Relaxed structures: KGdTe4

Films of KGdTe4 with (100) faces were cut to different thicknesses. Each has the bulk's composition, and bare surfaces. The in-plane lattice was held at the bulk's, and all atoms relaxed.

The (100) surface of KGdTe4 (P4/nbm), 6.7 Å film, spin-polarized, relaxed in PBEsol:
12
Lattice="6.7441 0 0 0 8.768 0 0 0 18.3584" pbc="T T F"
Te 2.113 2.691 6.397
Te 4.632 6.077 6.397
K 0 0 7.462
Gd 0 4.384 7.801
Te 4.153 2.461 8.284
Te 2.591 6.307 8.284
Te 0.781 2.461 10.074
Te 5.964 6.307 10.074
Gd 3.372 4.384 10.558
K 3.372 0 10.896
Te 5.485 2.691 11.961
Te 1.26 6.077 11.961

The (100) surface of KGdTe4 (P4/nbm), 6.7 Å film, spin-polarized, relaxed in r2SCAN:
12
Lattice="6.8925 0 0 0 8.7936 0 0 0 18.3584" pbc="T T F"
Te 2.12 2.691 6.348
Te 4.773 6.102 6.348
K 0 0 7.472
Gd 0 4.397 7.822
Te 4.196 2.448 8.21
Te 2.696 6.346 8.21
Te 0.75 2.448 10.148
Te 6.142 6.346 10.148
Gd 3.446 4.397 10.536
K 3.446 0 10.887
Te 5.566 2.691 12.01
Te 1.327 6.102 12.01

The (100) surface of KGdTe4 (P4/nbm), 10.1 Å film, spin-polarized, relaxed in PBEsol:
18
Lattice="6.7441 0 0 0 8.768 0 0 0 21.7303" pbc="T T F"
Te 2.235 2.647 6.486
Te 4.509 6.121 6.486
K 0 0 7.412
Gd 0 4.384 7.681
Te 4.296 2.539 8.379
Te 2.448 6.229 8.379
Te 0.959 2.483 9.846
Te 5.785 6.285 9.846
K 3.372 0 10.865
Gd 3.372 4.384 10.865
Te 5.785 2.483 11.884
Te 0.959 6.285 11.884
Te 2.448 2.539 13.351
Te 4.296 6.229 13.351
Gd 0 4.384 14.049
K 0 0 14.318
Te 4.509 2.647 15.245
Te 2.235 6.121 15.245

The (100) surface of KGdTe4 (P4/nbm), 10.1 Å film, spin-polarized, relaxed in r2SCAN:
18
Lattice="6.8925 0 0 0 8.7936 0 0 0 21.7303" pbc="T T F"
Te 2.257 2.652 6.381
Te 4.635 6.142 6.381
K 0 0 7.367
Gd 0 4.397 7.661
Te 4.332 2.524 8.275
Te 2.561 6.27 8.275
Te 0.977 2.482 9.871
Te 5.915 6.311 9.871
K 3.446 0 10.865
Gd 3.446 4.397 10.865
Te 5.915 2.482 11.86
Te 0.977 6.311 11.86
Te 2.561 2.524 13.456
Te 4.332 6.27 13.456
Gd 0 4.397 14.069
K 0 0 14.363
Te 4.635 2.652 15.349
Te 2.257 6.142 15.349

The (100) surface of KGdTe4 (P4/nbm), 13.5 Å film, spin-polarized, relaxed in PBEsol:
24
Lattice="6.7441 0 0 0 8.768 0 0 0 25.1023" pbc="T T F"
Te 2.199 2.627 6.52
Te 4.545 6.141 6.52
K 0 0 7.406
Gd 0 4.384 7.712
Te 4.311 2.513 8.35
Te 2.433 6.255 8.35
Te 0.881 2.464 9.889
Te 5.863 6.304 9.889
K 3.372 0 10.832
Gd 3.372 4.384 10.777
Te 5.7 2.574 11.934
Te 1.044 6.194 11.934
Te 2.328 2.574 13.168
Te 4.416 6.194 13.168
K 0 0 14.27
Gd 0 4.384 14.325
Te 4.254 2.464 15.213
Te 2.491 6.304 15.213
Te 0.939 2.513 16.752
Te 5.805 6.255 16.752
Gd 3.372 4.384 17.391
K 3.372 0 17.696
Te 5.571 2.627 18.582
Te 1.173 6.141 18.582

The (100) surface of KGdTe4 (P4/nbm), 13.5 Å film, spin-polarized, relaxed in r2SCAN:
24
Lattice="6.8925 0 0 0 8.7936 0 0 0 25.1023" pbc="T T F"
Te 2.228 2.636 6.373
Te 4.664 6.157 6.373
K 0 0 7.331
Gd 0 4.397 7.648
Te 4.34 2.508 8.218
Te 2.552 6.286 8.218
Te 0.891 2.466 9.87
Te 6.002 6.328 9.87
Gd 3.446 4.397 10.748
K 3.446 0 10.787
Te 5.843 2.566 11.886
Te 1.049 6.227 11.886
Te 2.397 2.566 13.217
Te 4.496 6.227 13.217
K 0 0 14.316
Gd 0 4.397 14.355
Te 4.337 2.466 15.232
Te 2.555 6.328 15.232
Te 0.894 2.508 16.884
Te 5.998 6.286 16.884
Gd 3.446 4.397 17.454
K 3.446 0 17.772
Te 5.675 2.636 18.729
Te 1.218 6.157 18.729
